Relaxed structures: NaNCO

In NaNCO, every Na atom was replaced by Li or Ag. Each began in the structure of NaNCO, and the atoms and the lattice relaxed within its symmetry.

NaNCO (R3m), relaxed in r2SCAN (VASP):
{"group": "R3m", "cell": {"a": 3.561, "c": 15.072}, "sites": [["C", "3a", 0, 0, 0.999], ["N", "3a", 0, 0, 0.0777], ["Na", "3a", 0, 0, 0.4956], ["O", "3a", 0, 0, 0.9177]]}

NaNCO (R3m), relaxed in PBE (CP2K):
{"group": "R3m", "cell": {"a": 3.672, "c": 15.214}, "sites": [["C", "3a", 0, 0, 0.0009], ["N", "3a", 0, 0, 0.9225], ["Na", "3a", 0, 0, 0.5046], ["O", "3a", 0, 0, 0.082]]}

LiNCO (R3m), relaxed in r2SCAN (VASP):
{"group": "R3m", "cell": {"a": 3.212, "c": 14.229}, "sites": [["C", "3a", 0, 0, 0.0001], ["Li", "3a", 0, 0, 0.5073], ["N", "3a", 0, 0, 0.9168], ["O", "3a", 0, 0, 0.0858]]}

LiNCO (R3m), relaxed in PBE (CP2K):
{"group": "R3m", "cell": {"a": 3.299, "c": 14.39}, "sites": [["C", "3a", 0, 0, 0.0008], ["Li", "3a", 0, 0, 0.4896], ["N", "3a", 0, 0, 0.0839], ["O", "3a", 0, 0, 0.9157]]}

AgNCO (R3m), relaxed in r2SCAN (VASP):
{"group": "R3m", "cell": {"a": 3.645, "c": 15.425}, "sites": [["Ag", "3a", 0, 0, 0.4838], ["C", "3a", 0, 0, 0.0024], ["N", "3a", 0, 0, 0.0801], ["O", "3a", 0, 0, 0.9237]]}

AgNCO (R3m), relaxed in PBE (CP2K):
{"group": "R3m", "cell": {"a": 3.79, "c": 15.536}, "sites": [["Ag", "3a", 0, 0, 0.525], ["C", "3a", 0, 0, 0.9951], ["N", "3a", 0, 0, 0.9169], ["O", "3a", 0, 0, 0.0731]]}

AgNCO (R3m), held on the lattice of NaNCO, relaxed in r2SCAN (VASP):
{"group": "R3m", "cell": {"a": 3.561, "c": 15.072}, "sites": [["Ag", "3a", 0, 0, 0.5131], ["C", "3a", 0, 0, 0.9985], ["N", "3a", 0, 0, 0.9193], ["O", "3a", 0, 0, 0.0791]]}

AgNCO (R3m), held on the lattice of NaNCO, relaxed in PBE (CP2K):
{"group": "R3m", "cell": {"a": 3.675, "c": 15.22}, "sites": [["Ag", "3a", 0, 0, 0.5186], ["C", "3a", 0, 0, 0.9969], ["N", "3a", 0, 0, 0.9176], ["O", "3a", 0, 0, 0.0768]]}
